LiCd2GaS4 (I-4)

This crystal was built from LiCd2GaSe4 (I-4) by replacing Se by S.

PBEsol: plane-wave DFT (VASP), gave the structure
HSE06: hybrid DFT (VASP), relaxed for itself
MACE-MPA-0: machine-learned potential, relaxed for itself
MGGAC: meta-GGA DFT (VASP), at the PBEsol geometry

Computing times, on virtual CPUs of a shared Intel Xeon server
Method | k-points | One run
PBEsol (VASP) | 6×6×6 | 3.3 min on 1 CPU
MGGAC (VASP) | 6×6×6 | 6.2 min on 1 CPU
HSE06 (VASP) | 3×3×3 | 3.3 min on 16 CPUs
MACE-MPA-0 | n/a | under 1 s on 1 CPU
One run is the wall time to compute the 8-atom cell from scratch, at fixed geometry with those k-points, plus any analysis of its bands, orbitals and charges, which differs between methods. Semilocal runs correct the energies, forces and stresses of HSE06 (VASP) for a coarse k-mesh, and a single run's time leaves them out.

The formation energy's elemental references include the S8 molecule. MGGAC is a meta-GGA whose exchange comes from a model hole and depends on the kinetic energy density alone. The HSE06 k-mesh is coarse, which can put its gap about 0.05 eV off.

Tetragonal, I-4 (No. 82), with a = 5.595 Å, c = 11.258 Å
Li 2a (0, 0, 0)
Ga 2c (0, 1/2, 1/4)
S 8g (0.220, 0.259, 0.1282)
Cd 2b (0, 0, 1/2), 2d (1/2, 0, 1/4)

Li has 4 S at 2.39 Å; Cd has 4 S at 2.52 to 2.53 Å; Ga has 4 S at 2.28 Å.

At 0 K, PBEsol finds no imaginary vibration at the zone centre.

Property | Method and value
Band gap (eV) | PBEsol gives 1.92, HSE06 gives 3.03, MGGAC gives 3.11
Formation energy (eV/atom) | PBEsol gives −0.829, HSE06 gives −0.939, MACE-MPA-0 gives −0.841
Volume per atom (Å³) | PBEsol gives 22.03, HSE06 gives 22.57, MACE-MPA-0 gives 23.14
Bulk modulus (GPa) | PBEsol gives 53, MACE-MPA-0 gives 47
Harmonic-mean electron mass (m_e) | PBEsol gives 0.205, HSE06 gives 0.231, MGGAC gives 0.264
Harmonic-mean hole mass (m_e) | PBEsol gives 0.48, HSE06 gives 0.53, MGGAC gives 0.60
Shear modulus (GPa) | PBEsol gives 20, MACE-MPA-0 gives 21
Debye temperature from elasticity (K) | PBEsol gives 264, MACE-MPA-0 gives 272

In PBEsol the gap is direct; the valence edge is mainly S p; the conduction edge is mainly S s and Cd s.